Relaxed structures: ZrMoS4

One point defect at a time was put into ZrMoS4: S vacancy (site 3 of 4); S interstitial. The perfect cell has 48 atoms. Its lattice was held, and the atoms relaxed.

ZrMoS4 (P-3m1), relaxed in r2SCAN+rVV10:
{"group": "P-3m1", "cell": {"a": 3.365, "c": 24.763}, "sites": [["Mo", "2d", "1/3", "2/3", 0.6222], ["S", "2d", "1/3", "2/3", 0.3172], ["S", "2d", "1/3", "2/3", 0.4382], ["S", "2d", "1/3", "2/3", 0.8066], ["S", "2d", "1/3", "2/3", 0.9374], ["Zr", "2d", "1/3", "2/3", 0.1279]]}

ZrMoS4 (P-3m1), relaxed in rVV10:
{"group": "P-3m1", "cell": {"a": 3.405, "c": 24.68}, "sites": [["Mo", "2d", "1/3", "2/3", 0.6225], ["S", "2d", "1/3", "2/3", 0.3159], ["S", "2d", "1/3", "2/3", 0.439], ["S", "2d", "1/3", "2/3", 0.8059], ["S", "2d", "1/3", "2/3", 0.9385], ["Zr", "2d", "1/3", "2/3", 0.1276]]}

A neutral S vacancy (site 3 of 4) in ZrMoS4 (P-3m1), 48-atom cell, relaxed in r2SCAN+rVV10:
{"group": "P3m1", "cell": {"a": 6.731, "c": 24.763}, "sites": [["Mo", "1a", 0, 0, 0.3786], ["Mo", "1b", "1/3", "2/3", 0.623], ["Mo", "3d", 0, 0.5, 0.3787], ["Mo", "3d", 0.3402, 0.1701, 0.6219], ["S", "1a", 0, 0, 0.0605], ["S", "1a", 0, 0, 0.1914], ["S", "1a", 0, 0, 0.6772], ["S", "1b", "1/3", "2/3", 0.3181], ["S", "1b", "1/3", "2/3", 0.4393], ["S", "1b", "1/3", "2/3", 0.8034], ["S", "1b", "1/3", "2/3", 0.9345], ["S", "3d", 0.0026, 0.5013, 0.5624], ["S", "3d", 0.0077, 0.5038, 0.0633], ["S", "3d", 0.3249, 0.1625, 0.8066], ["S", "3d", 0.3331, 0.1666, 0.4392], ["S", "3d", 0.3333, 0.1667, 0.3181], ["S", "3d", 0.3426, 0.1713, 0.9374], ["S", "3d", 0.503, 0.0061, 0.6834], ["S", "3d", 0.5041, 0.0083, 0.1942], ["Zr", "1a", 0, 0, 0.8794], ["Zr", "1b", "1/3", "2/3", 0.1353], ["Zr", "3d", 0.0002, 0.5001, 0.8687], ["Zr", "3d", 0.3331, 0.1666, 0.1255]]}

A neutral S vacancy (site 3 of 4) in ZrMoS4 (P-3m1), 48-atom cell, relaxed in rVV10:
{"group": "P3m1", "cell": {"a": 6.81, "c": 24.68}, "sites": [["Mo", "1a", 0, 0, 0.3787], ["Mo", "1b", "1/3", "2/3", 0.6231], ["Mo", "3d", 0.3408, 0.1704, 0.6221], ["Mo", "3d", 0.5, 0.0001, 0.3787], ["S", "1a", 0, 0, 0.0586], ["S", "1a", 0, 0, 0.1912], ["S", "1a", 0, 0, 0.6779], ["S", "1b", "1/3", "2/3", 0.3171], ["S", "1b", "1/3", "2/3", 0.4403], ["S", "1b", "1/3", "2/3", 0.8018], ["S", "1b", "1/3", "2/3", 0.9345], ["S", "3d", 0.0023, 0.5011, 0.5615], ["S", "3d", 0.0105, 0.5052, 0.0626], ["S", "3d", 0.3226, 0.1613, 0.8059], ["S", "3d", 0.3332, 0.1666, 0.317], ["S", "3d", 0.3332, 0.1666, 0.4403], ["S", "3d", 0.3456, 0.1728, 0.9385], ["S", "3d", 0.5028, 0.0057, 0.6845], ["S", "3d", 0.5059, 0.0118, 0.1952], ["Zr", "1a", 0, 0, 0.8821], ["Zr", "1b", "1/3", "2/3", 0.1385], ["Zr", "3d", 0.0002, 0.5001, 0.8678], ["Zr", "3d", 0.3329, 0.1665, 0.1242]]}

A neutral S interstitial in ZrMoS4 (P-3m1), 48-atom cell, relaxed in r2SCAN+rVV10 (doubtful: the cells may differ in a second way, such as a distortion that only some of them made, so their differences needn't come from the stated change):
{"group": "C2", "cell": {"a": 11.658, "b": 6.731, "c": 24.763, "beta": 90.0}, "sites": [["Mo", "4c", 0.0013, 0.7495, 0.8827], ["Mo", "4c", 0.0013, 0.2495, 0.8826], ["Mo", "4c", 0.2487, 0.9995, 0.1175], ["Mo", "4c", 0.2487, 0.4995, 0.1175], ["S", "2b", 0, 0.575, 0.5], ["S", "4c", 0.0078, 0.2443, 0.7032], ["S", "4c", 0.0091, 0.7487, 0.5709], ["S", "4c", 0.0092, 0.757, 0.6994], ["S", "4c", 0.0103, 0.2554, 0.572], ["S", "4c", 0.0818, 0.4998, 0.1779], ["S", "4c", 0.0818, 0.9992, 0.178], ["S", "4c", 0.0822, 0.4994, 0.0571], ["S", "4c", 0.0822, 0.9997, 0.0572], ["S", "4c", 0.1677, 0.7495, 0.822], ["S", "4c", 0.1679, 0.2496, 0.9428], ["S", "4c", 0.168, 0.7495, 0.9428], ["S", "4c", 0.168, 0.2495, 0.822], ["S", "4c", 0.2394, 0.5029, 0.427], ["S", "4c", 0.2404, 0.0007, 0.2978], ["S", "4c", 0.243, 0.4985, 0.2955], ["S", "4c", 0.2434, 0.9991, 0.43], ["Zr", "4c", 0.0756, 0.4985, 0.3577], ["Zr", "4c", 0.0777, 0.0093, 0.3661], ["Zr", "4c", 0.1765, 0.2525, 0.6384], ["Zr", "4c", 0.181, 0.7528, 0.6364]]}

A neutral S interstitial in ZrMoS4 (P-3m1), 48-atom cell, relaxed in rVV10 (doubtful: the cells may differ in a second way, such as a distortion that only some of them made, so their differences needn't come from the stated change):
{"group": "C2", "cell": {"a": 11.796, "b": 6.81, "c": 24.68, "beta": 90.0}, "sites": [["Mo", "4c", 0.001, 0.7501, 0.6169], ["Mo", "4c", 0.001, 0.2502, 0.617], ["Mo", "4c", 0.249, 0.5001, 0.3829], ["Mo", "4c", 0.2491, 0.0001, 0.3829], ["S", "2a", 0, 0.9275, 0], ["S", "4c", 0.009, 0.2566, 0.7954], ["S", "4c", 0.0091, 0.7524, 0.9282], ["S", "4c", 0.0095, 0.7441, 0.7989], ["S", "4c", 0.0098, 0.2471, 0.9284], ["S", "4c", 0.0821, 0.9999, 0.3215], ["S", "4c", 0.0822, 0.5005, 0.3214], ["S", "4c", 0.0825, 0.0002, 0.4442], ["S", "4c", 0.0825, 0.5, 0.4442], ["S", "4c", 0.1674, 0.7502, 0.6786], ["S", "4c", 0.1676, 0.2501, 0.5559], ["S", "4c", 0.1676, 0.7501, 0.5559], ["S", "4c", 0.1677, 0.2501, 0.6786], ["S", "4c", 0.2393, 0.9997, 0.0724], ["S", "4c", 0.2409, 0.5019, 0.2036], ["S", "4c", 0.2428, 0.5012, 0.0694], ["S", "4c", 0.2434, 0.0012, 0.2059], ["Zr", "4c", 0.0756, 0.0031, 0.1437], ["Zr", "4c", 0.0782, 0.4909, 0.1351], ["Zr", "4c", 0.1769, 0.2487, 0.8625], ["Zr", "4c", 0.1817, 0.7484, 0.8628]]}
